Relaxed structures: Ca2PdRh3Ge2P2

In Ca2PdRh3Ge2P2, every Rh atom was replaced by Co, Ni, Cu or Ir. Each began in the structure of Ca2PdRh3Ge2P2, and the atoms and the lattice relaxed within its symmetry.

Ca2PdRh3Ge2P2 (C2), relaxed in PBEsol (VASP):
{"group": "C2", "cell": {"a": 5.744, "b": 10.063, "c": 5.752, "beta": 90.39}, "sites": [["Ca", "4c", 0.2495, 0.7495, 0.7513], ["Ge", "4c", 0.2472, 0.369, 0.7456], ["P", "4c", 0.2454, 0.6284, 0.2552], ["Pd", "2a", 0, 0.0075, 0], ["Rh", "2a", 0, 0.5094, 0], ["Rh", "2b", 0, 0.0098, 0.5], ["Rh", "2b", 0, 0.5081, 0.5]]}

Ca2Co3PdGe2P2 (C2), spin-polarized, relaxed in PBEsol (VASP):
{"group": "C2", "cell": {"a": 5.573, "b": 9.863, "c": 5.571, "beta": 90.6}, "sites": [["Ca", "4c", 0.246, 0.7492, 0.7548], ["Co", "2a", 0, 0.5094, 0], ["Co", "2b", 0, 0.0105, 0.5], ["Co", "2b", 0, 0.5103, 0.5], ["Ge", "4c", 0.237, 0.3755, 0.7356], ["P", "4c", 0.2366, 0.6205, 0.2646], ["Pd", "2a", 0, 0.0083, 0]]}

Ca2Ni3PdGe2P2 (C2), relaxed in PBEsol (VASP):
{"group": "C2", "cell": {"a": 5.681, "b": 9.649, "c": 5.679, "beta": 90.43}, "sites": [["Ca", "4c", 0.2461, 0.2502, 0.2533], ["Ge", "4c", 0.2389, 0.8743, 0.238], ["Ni", "2a", 0, 0.0092, 0], ["Ni", "2a", 0, 0.5101, 0], ["Ni", "2b", 0, 0.0081, 0.5], ["P", "4c", 0.239, 0.1221, 0.7619], ["Pd", "2b", 0, 0.5081, 0.5]]}

Ca2Cu3PdGe2P2 (C2), relaxed in PBEsol (VASP):
{"group": "C2", "cell": {"a": 5.694, "b": 10.026, "c": 5.705, "beta": 90.41}, "sites": [["Ca", "4c", 0.2486, 0.7492, 0.7523], ["Cu", "2a", 0, 0.5053, 0], ["Cu", "2b", 0, 0.0072, 0.5], ["Cu", "2b", 0, 0.5077, 0.5], ["Ge", "4c", 0.2473, 0.3686, 0.7439], ["P", "4c", 0.2452, 0.6325, 0.2559], ["Pd", "2a", 0, 0.0081, 0]]}

Ca2PdIr3Ge2P2 (C2), relaxed in PBEsol (VASP):
{"group": "C2", "cell": {"a": 5.764, "b": 10.118, "c": 5.771, "beta": 90.48}, "sites": [["Ca", "4c", 0.2499, 0.75, 0.7503], ["Ge", "4c", 0.2492, 0.8686, 0.2477], ["Ir", "2a", 0, 0.0085, 0], ["Ir", "2a", 0, 0.5104, 0], ["Ir", "2b", 0, 0.0104, 0.5], ["P", "4c", 0.2464, 0.1273, 0.7547], ["Pd", "2b", 0, 0.5076, 0.5]]}

Ca2Ni3PdGe2P2 (C2), held on the lattice of Ca2PdRh3Ge2P2, relaxed in r2SCAN (VASP):
{"group": "C2", "cell": {"a": 5.788, "b": 10.108, "c": 5.797, "beta": 90.4}, "sites": [["Ca", "4c", 0.2465, 0.7492, 0.7533], ["Ge", "4c", 0.2393, 0.3797, 0.7377], ["Ni", "2a", 0, 0.508, 0], ["Ni", "2b", 0, 0.0099, 0.5], ["Ni", "2b", 0, 0.5091, 0.5], ["P", "4c", 0.2388, 0.6184, 0.2627], ["Pd", "2a", 0, 0.0073, 0]]}

Ca2Ni3PdGe2P2 (C2), held on the lattice of Ca2PdRh3Ge2P2, relaxed in PBEsol (VASP):
{"group": "C2", "cell": {"a": 5.744, "b": 10.063, "c": 5.753, "beta": 90.38}, "sites": [["Ca", "4c", 0.2463, 0.7488, 0.753], ["Ge", "4c", 0.2395, 0.378, 0.7382], ["Ni", "2a", 0, 0.5089, 0], ["Ni", "2b", 0, 0.0105, 0.5], ["Ni", "2b", 0, 0.5096, 0.5], ["P", "4c", 0.2395, 0.6192, 0.2618], ["Pd", "2a", 0, 0.0079, 0]]}
